Trigonal Ca3RuFeO6 from first principles

The starting structure is that of Sr3CoRuO6 (R-3c), with Co replaced by Fe, and Sr replaced by Ca.

VASP relaxed the atoms and the lattice in PBE+U, with PBE PAW potentials (O, Ca_pv, Fe_pv, Ru_pv), a 520 eV cutoff, Gaussian smearing of 0.05 eV, U = 5.3 eV on Fe d and 4×4×4 k-points along the computed cell's own vectors. r2SCAN was run once at that geometry, with no U, from the same starting spins. The spins are collinear and spin–orbit coupling is left out, so no moment has an orbital part. An atom's moment is the part within a sphere round it, so the atoms' moments needn't add up to the cell's. In a test, such moments on V to Ni lay typically 0.2 to 0.4 μB from measured ordered moments. In a test, a search of spin orders like the one below ended with antiparallel spins for three in four known antiferromagnets, and with parallel ones for seven in eight ferromagnets.

Computing times, on virtual CPUs of a shared Intel Xeon server
Method | k-points | Work | Runs | Total CPU time
PBE+U (VASP) | 4×4×4 | 1 cell of 22 atoms, relaxed | 6 | 4.4 h
r2SCAN (VASP) | 4×4×4 | 1 cell of 22 atoms, fixed geometry | 1 | 31 min
A total includes any relaxation, mostly from another method's geometry, and further runs for band edges, spin states, other properties or references, whose cells and meshes can differ.

In a metal, r2SCAN tends to overstate moments. The PBE+U formation energy is against the pure elements, each relaxed by the same method but with no U on Fe. It includes the fitted corrections of Wang et al. (2021) that the Materials Project uses: −0.687 eV for each O and −2.256 eV for each Fe. In a test on known compounds, such values lay typically 0.05 eV per atom from measured enthalpies, and over 0.18 in one case of ten. It doesn't show whether the crystal is stable against other compounds.

The crystal is trigonal, R-3c (No. 167, hexagonal axes), with a = 9.340 Å, c = 10.769 Å. These and the sites are of the conventional cell, and the computed one has 22 atoms.

Element | Site | Position | Spin moment in PBE+U (μB) | Spin moment in r2SCAN (μB)
O | 36f | 0.1835, 0.0249, 0.1129 | 0.10 | 0.13
Ca | 18e | 0, 0.3620, 1/4 | 0.00 | 0.00
Fe | 6a | 0, 0, 1/4 | 3.86 | 3.82
Ru | 6b | 0, 0, 0 | 1.32 | 1.21

Property | Method and value
Net spin moment of the 22-atom cell | PBE+U gives 12.00 μB, r2SCAN gives 12.00 μB
Formation energy | PBE+U gives −2.494 eV/atom
Volume | PBE+U gives 12.33 Å³ per atom

In PBE+U the state given has parallel spins, and no gap or one of under 0.1 eV. Its spins started with sizes of 5 μB on Fe and 2 μB on Ru. The crystal was first relaxed from a start with parallel spins, and two other patterns of signs were then tried at that geometry. The first state is the one given. The nearest other had parallel spins, with a net moment of 10.10 μB for this cell, and lay 55 meV per atom of Fe or Ru above it. An order that wasn't tried may lie lower. The relaxation kept the symmetry of the atoms and their starting spins. Any distortions of under 0.02 Å were then averaged out.